Relaxed structures: Na3SbS4

One point defect at a time was put into Na3SbS4: Sb vacancy; H interstitial. The perfect cell has 32 atoms. Its lattice was held, and the atoms relaxed.

A neutral Sb vacancy in Na3SbS4 (P-421c), 32-atom cell, spin-polarized, relaxed in HSE06:
{"group": "I-4", "cell": {"a": 10.144, "c": 14.714}, "sites": [["Na", "4e", 0, 0, 0.2013], ["Na", "4f", 0, 0.5, 0.5055], ["Na", "8g", 0.2434, 0.7543, 0.7001], ["Na", "8g", 0.2463, 0.2474, 0.5504], ["S", "8g", 0.0154, 0.6881, 0.8412], ["S", "8g", 0.0223, 0.8091, 0.5872], ["S", "8g", 0.0267, 0.6902, 0.3364], ["S", "8g", 0.0311, 0.8487, 0.0375], ["Sb", "2b", 0, 0, 0.5], ["Sb", "2c", 0, 0.5, 0.25], ["Sb", "2d", 0, 0.5, 0.75]]}

A neutral Sb vacancy in Na3SbS4 (P-421c), 32-atom cell, spin-polarized, relaxed in PBEsol:
{"group": "I-4", "cell": {"a": 10.026, "c": 14.414}, "sites": [["Na", "4e", 0, 0, 0.2138], ["Na", "4f", 0, 0.5, 0.5034], ["Na", "8g", 0.2448, 0.7522, 0.4571], ["Na", "8g", 0.2452, 0.7503, 0.7086], ["S", "8g", 0.0156, 0.6911, 0.8457], ["S", "8g", 0.0192, 0.8081, 0.5927], ["S", "8g", 0.0227, 0.6945, 0.3391], ["S", "8g", 0.0279, 0.8474, 0.0398], ["Sb", "2b", 0, 0, 0.5], ["Sb", "2c", 0, 0.5, 0.25], ["Sb", "2d", 0, 0.5, 0.75]]}

A neutral Sb vacancy in Na3SbS4 (P-421c), 32-atom cell, spin-polarized, relaxed in r2SCAN:
{"group": "I-4", "cell": {"a": 10.084, "c": 14.69}, "sites": [["Na", "4e", 0, 0, 0.2061], ["Na", "4f", 0, 0.5, 0.5051], ["Na", "8g", 0.2448, 0.7533, 0.7021], ["Na", "8g", 0.2472, 0.2479, 0.5488], ["S", "8g", 0.017, 0.6906, 0.841], ["S", "8g", 0.023, 0.8076, 0.5879], ["S", "8g", 0.0271, 0.6922, 0.3368], ["S", "8g", 0.0289, 0.8448, 0.0405], ["Sb", "2b", 0, 0, 0.5], ["Sb", "2c", 0, 0.5, 0.25], ["Sb", "2d", 0, 0.5, 0.75]]}

A neutral H interstitial in Na3SbS4 (P-421c), 32-atom cell, spin-polarized, relaxed in HSE06:
33
Lattice="-7.1731 7.1731 0 -7.1731 -7.1731 0 7.1731 0 7.3571" pbc="T T T"
Sb -3.67 3.646 0.034
Na -7.205 6.828 0.018
Na -7.537 -0.036 0.063
Sb -3.569 -3.617 0.211
Na -7.29 -3.782 0.445
Na -7.261 3.449 0.662
S -5.321 -1.636 0.848
S -4.985 5.127 1.258
S -9.511 1.809 1.363
S -2.499 2.214 1.445
S -6.106 -5.752 2.223
H -5.176 -1.806 2.178
S -1.386 -1.557 2.448
S -6.053 1.569 2.442
S -8.522 -1.51 2.571
Na -10.937 -0.059 2.941
Na -3.647 0.222 3.182
Sb -7.234 0.041 3.749
Sb -0.092 -0.016 3.656
Na -3.084 -3.903 3.909
Na -3.436 3.732 3.862
Na 0.211 -3.579 4.321
Na 0.027 3.589 4.338
S -5.605 -1.228 4.851
S 1.507 -1.171 4.902
S -1.51 1.241 5.01
S -1.361 -5.903 5.254
S -4.966 2.434 6.034
S 2.146 2.39 5.972
S -2.094 -2.326 6.143
S -2.021 4.764 6.227
Na -3.709 0.026 6.723
Na 3.62 0.066 6.704

A neutral H interstitial in Na3SbS4 (P-421c), 32-atom cell, spin-polarized, relaxed in PBEsol:
33
Lattice="-7.0897 7.0897 0 -7.0897 -7.0897 0 7.0897 0 7.2072" pbc="T T T"
Na -7.389 -0.022 0.031
Sb -3.624 3.594 0.037
Na -7.103 6.79 0.001
Sb -3.524 -3.581 0.192
Na -7.177 -3.73 0.336
Na -7.158 3.401 0.512
S -5.25 -1.632 0.934
S -4.931 5.055 1.327
S -9.35 1.787 1.388
S -2.399 2.154 1.425
S -5.962 -5.666 2.17
H -5.111 -1.823 2.287
S -1.384 -1.534 2.332
S -5.921 1.552 2.327
S -8.446 -1.515 2.435
Na -10.754 -0.021 3.079
Na -3.591 0.21 3.203
Sb -7.147 0.035 3.636
Sb -0.09 -0.006 3.596
Na -3.473 3.685 3.735
Na -3.151 -3.795 3.777
Na 0.149 -3.529 4.101
Na -0.009 3.539 4.121
S -5.529 -1.265 4.771
S 1.463 -1.195 4.902
S -1.522 1.274 4.944
S -1.383 -5.81 5.132
S 2.081 2.32 5.836
S -4.946 2.357 5.869
S -2.085 -2.262 5.953
S -2.008 4.75 6.013
Na -3.667 0.017 6.722
Na 3.607 0.07 6.704

A neutral H interstitial in Na3SbS4 (P-421c), 32-atom cell, spin-polarized, relaxed in r2SCAN:
33
Lattice="-7.1307 7.1307 0 -7.1307 -7.1307 0 7.1307 0 7.3451" pbc="T T T"
Na -7.446 -0.005 0.03
Sb -3.643 3.613 0.033
Na -7.14 6.85 0.005
Sb -3.552 -3.617 0.207
Na -7.233 -3.698 0.487
Na -7.208 3.452 0.654
S -5.256 -1.583 0.887
S -9.428 1.768 1.348
S -4.933 5.115 1.274
S -2.457 2.164 1.426
S -6.03 -5.679 2.249
H -5.134 -1.792 2.216
S -1.365 -1.556 2.415
S -5.993 1.592 2.448
S -8.455 -1.544 2.535
Na -10.829 -0.057 2.991
Na -3.618 0.19 3.152
Sb -7.184 0.031 3.72
Sb -0.082 -0.012 3.653
Na -3.481 3.682 3.836
Na -3.151 -3.863 3.873
Na 0.14 -3.558 4.331
Na 0.001 3.564 4.328
S -5.555 -1.235 4.85
S 1.506 -1.18 4.919
S -1.533 1.235 4.996
S -1.41 -5.885 5.198
S -4.994 2.396 6.042
S 2.087 2.359 5.984
S -2.071 -2.319 6.105
S -2.018 4.733 6.188
Na -3.667 0.014 6.723
Na 3.615 0.062 6.709
